CaAuSi (P4/nmm)

CaAuSi was built from CaRhSi (P4/nmm) by replacing Rh by Au.

Method
We optimised the atoms and lattice with plane-wave r2SCAN in our DFT code, keeping the symmetry. For comparison we relaxed it with the hybrid HSE06 (our DFT code).

Computing times, on virtual CPUs of a shared AMD EPYC server
Method | k-points | One run
r2SCAN (our DFT code) | 9×9×5 | 36 s on 1 CPU
SCAN (GPAW) | 9×9×5 | not given
HSE06 (our DFT code) | 7×7×4 | 51 s on 2 CPUs
One run is the wall time to compute the 6-atom cell from scratch, at fixed geometry with those k-points, plus any analysis of its bands, orbitals and charges, which differs between methods.

The plasma energy is the unscreened one, from the bands' slopes on the Fermi surface, which was sampled on a fine grid of its own, and not on the k-mesh. It is not the plasmon's energy, which is shifted by transitions between bands. Among metals that have been measured, Drude fits to optical data mostly come within 10% of such values for simple and noble metals. They are up to about 40% lower for transition metals and their compounds, and lower still for strongly correlated ones. The mean over directions is a root mean square, and can be far from the value in any one direction: here the values in the basal plane and along c differ by a factor of up to 1.6. Spin-orbit coupling can matter with Au: in tests on metals with 5d elements, it lowered the plasma energy by 5% typically and 17% at most. The resistivity is only the part that phonons cause in a perfect, ordered crystal, by the Boltzmann equation with harmonic phonons and no thermal expansion. In tests, half of 74 compounds measured 1.1 to 2 times r2SCAN's value, or 1.2 to 2.1 times PBEsol's, in part from their defects. A quarter measured more, carbides often several times as much, and a few about a third less than was computed. Spin-orbit coupling is left out, and can matter with Au: in tests with Ta, W, Re, Ir and Pt, leaving it out put the resistivity 4 to 36% low. The mean over directions is the inverse of the mean conductivity, and is near a polycrystal's value. HSE06 tends to make a metal's bands too wide and its moments too large, so a GGA is often nearer to measurement.

Structure
The crystal is tetragonal (P4/nmm). Its primitive cell in extended XYZ format, in Å:
6
Lattice="4.3318 0 0 0 4.3318 0 0 0 6.9284" pbc="T T T"
Si 2.166 0 5.449
Si 0 2.166 1.479
Ca 2.166 0 2.261
Ca 0 2.166 4.668
Au 0 0 0
Au 2.166 2.166 0

Properties
Formation energy (eV/atom): r2SCAN gives −0.502, HSE06 gives −0.444
Volume per atom (Å³): r2SCAN gives 21.67, HSE06 gives 21.72
Resistivity from phonons at 300 K (mean over directions), in μΩ cm: r2SCAN gives 57.9
Drude plasma energy (mean over directions), in eV: r2SCAN gives 3.94

It has no band gap in r2SCAN. It has none in HSE06 either. GAM in the program VASP disagrees on the formation energy, giving −0.144 eV/atom.

Stability
At 0 K, r2SCAN finds no imaginary vibration in a supercell of 108 atoms.